Relaxed structures: TmN

In TmN, every Tm atom was replaced by Y or La. Each began in the structure of TmN, and the atoms and the lattice relaxed within its symmetry.

TmN (Fm-3m), spin-polarized, relaxed in PBE (VASP):
{"group": "Fm-3m", "cell": {"a": 4.826}, "sites": [["N", "4a", 0, 0, 0], ["Tm", "4b", 0, 0, 0.5]]}

LaN (Fm-3m), held on the lattice of TmN, relaxed in PBE (VASP):
{"group": "Fm-3m", "cell": {"a": 4.825}, "sites": [["La", "4b", 0, 0, 0.5], ["N", "4a", 0, 0, 0]]}
